Relaxed structures: Au2Al

Films of Au2Al with (010) faces were cut to different thicknesses. Each has the bulk's composition, and bare surfaces. Indices refer to the conventional cell of the ordered crystal (Cmc21). The in-plane lattice was held at the bulk's, and all atoms relaxed.

Au2Al (Cmc21), relaxed in r2SCAN+D3(BJ):
{"group": "Cmc2_1", "cell": {"a": 3.299, "b": 8.911, "c": 6.884}, "sites": [["Al", "4a", 0, 0.3591, 0.3035], ["Au", "4a", 0, 0.0685, 0.5015], ["Au", "4a", 0, 0.3494, 0.682]]}

The (010) surface of Au2Al (Cmc21), 4.4 Å film, relaxed in r2SCAN:
6
Lattice="3.3684 0 0 0 6.8915 0 0 0 15.5836" pbc="T T F"
Au 0 1.162 6.375
Au 1.684 3.569 6.62
Al 0 5.517 6.87
Al 0 2.071 8.713
Au 1.684 0.123 8.964
Au 0 4.608 9.209

The (010) surface of Au2Al (Cmc21), 4.4 Å film, relaxed in PBEsol:
6
Lattice="3.3253 0 0 0 6.8725 0 0 0 15.5836" pbc="T T F"
Au 0 1.174 6.37
Au 1.663 3.516 6.708
Al 0 5.53 6.882
Al 0 2.094 8.702
Au 1.663 0.079 8.876
Au 0 4.61 9.213

The (010) surface of Au2Al (Cmc21), 8.9 Å film, relaxed in r2SCAN:
12
Lattice="3.3684 0 0 0 6.8915 0 0 0 20.0202" pbc="T T F"
Au 1.684 3.947 6.409
Al 0 5.88 6.532
Au 0 1.643 6.914
Au 1.684 6.687 8.48
Au 0 4.153 8.776
Al 0 1.632 9.475
Al 1.684 5.078 10.546
Au 1.684 0.707 11.245
Au 0 3.241 11.54
Au 1.684 5.088 13.106
Al 1.684 2.434 13.489
Au 0 0.501 13.611

The (010) surface of Au2Al (Cmc21), 8.9 Å film, relaxed in PBEsol:
12
Lattice="3.3253 0 0 0 6.8725 0 0 0 20.0202" pbc="T T F"
Au 1.663 3.889 6.454
Al 0 5.853 6.528
Au 0 1.619 6.906
Au 1.663 6.677 8.478
Au 0 4.174 8.779
Al 0 1.663 9.459
Al 1.663 5.099 10.561
Au 1.663 0.738 11.241
Au 0 3.241 11.542
Au 1.663 5.056 13.114
Al 1.663 2.416 13.493
Au 0 0.453 13.567

The (010) surface of Au2Al (Cmc21), 13.3 Å film, relaxed in r2SCAN:
18
Lattice="3.3684 0 0 0 6.8915 0 0 0 24.4568" pbc="T T F"
Au 1.684 3.857 6.646
Al 0 5.782 6.583
Au 0 1.586 6.71
Au 1.684 6.838 8.402
Au 0 4.533 9.006
Al 0 1.947 9.221
Al 1.684 5.319 10.885
Au 1.684 1.034 10.987
Au 0 3.294 11.556
Au 0 6.74 12.901
Au 1.684 4.48 13.47
Al 1.684 1.873 13.572
Al 0 5.393 15.236
Au 0 1.087 15.451
Au 1.684 3.393 16.055
Au 0 5.031 17.747
Au 1.684 0.411 17.811
Al 0 2.336 17.874

The (010) surface of Au2Al (Cmc21), 13.3 Å film, relaxed in PBEsol:
18
Lattice="3.3253 0 0 0 6.8725 0 0 0 24.4568" pbc="T T F"
Au 0 1.406 6.632
Al 0 5.617 6.631
Au 1.663 3.65 6.881
Au 1.663 6.827 8.414
Al 0 2.045 9.126
Au 0 4.607 9.104
Au 1.663 1.16 10.927
Al 1.663 5.425 10.955
Au 0 3.356 11.624
Au 0 6.792 12.833
Al 1.663 1.989 13.502
Au 1.663 4.596 13.53
Al 0 5.482 15.331
Au 0 1.17 15.352
Au 1.663 3.391 16.043
Au 1.663 0.214 17.575
Al 0 2.181 17.826
Au 0 4.842 17.825

The (010) surface of Au2Al (Cmc21), 17.7 Å film, relaxed in r2SCAN:
24
Lattice="3.3684 0 0 0 6.8915 0 0 0 28.8934" pbc="T T F"
Au 1.684 3.975 6.563
Al 0 5.9 6.58
Au 0 1.707 6.706
Au 1.684 0.045 8.413
Au 0 4.6 8.959
Al 0 2.025 9.227
Al 1.684 5.384 10.858
Au 1.684 1.116 11.008
Au 0 3.398 11.525
Au 0 6.593 12.79
Al 1.684 1.828 13.529
Au 1.684 4.421 13.573
Au 0 0.975 15.32
Al 0 5.274 15.364
Au 1.684 3.147 16.104
Au 1.684 6.844 17.368
Au 0 4.562 17.885
Al 0 1.938 18.036
Al 1.684 5.471 19.666
Au 1.684 1.154 19.934
Au 0 3.49 20.481
Au 1.684 5.153 22.187
Au 0 0.529 22.33
Al 1.684 2.454 22.314

The (010) surface of Au2Al (Cmc21), 17.7 Å film, relaxed in PBEsol:
24
Lattice="3.3253 0 0 0 6.8725 0 0 0 28.8934" pbc="T T F"
Au 0 1.471 6.635
Al 0 5.685 6.632
Au 1.663 3.712 6.842
Au 1.663 6.871 8.426
Al 0 2.074 9.14
Au 0 4.632 9.081
Al 1.663 5.442 10.949
Au 1.663 1.182 10.953
Au 0 3.39 11.597
Au 0 6.741 12.817
Al 1.663 1.978 13.502
Au 1.663 4.572 13.564
Au 0 1.136 15.33
Al 0 5.415 15.391
Au 1.663 3.305 16.077
Au 1.663 6.826 17.296
Al 0 2.006 17.945
Au 0 4.618 17.941
Au 1.663 1.195 19.813
Al 1.663 5.51 19.753
Au 0 3.435 20.467
Au 0 0.276 22.052
Al 1.663 2.249 22.262
Au 1.663 4.908 22.258

The (010) surface of Au2Al (Cmc21), 17.7 Å film, relaxed in r2SCAN+D3(BJ):
24
Lattice="3.328 0 0 0 6.8704 0 0 0 28.8934" pbc="T T F"
Au 1.664 3.908 6.631
Al 0 5.841 6.601
Au 0 1.639 6.697
Au 1.664 0.02 8.436
Au 0 4.582 9.01
Al 0 2.03 9.215
Al 1.664 5.379 10.901
Au 1.664 1.121 10.993
Au 0 3.374 11.563
Au 0 6.627 12.806
Al 1.664 1.881 13.512
Au 1.664 4.463 13.579
Au 0 1.028 15.314
Al 0 5.316 15.382
Au 1.664 3.192 16.088
Au 1.664 6.809 17.331
Au 0 4.557 17.9
Al 0 1.944 17.992
Al 1.664 5.465 19.679
Au 1.664 1.147 19.883
Au 0 3.456 20.458
Au 1.664 5.075 22.197
Au 0 0.472 22.263
Al 1.664 2.406 22.292
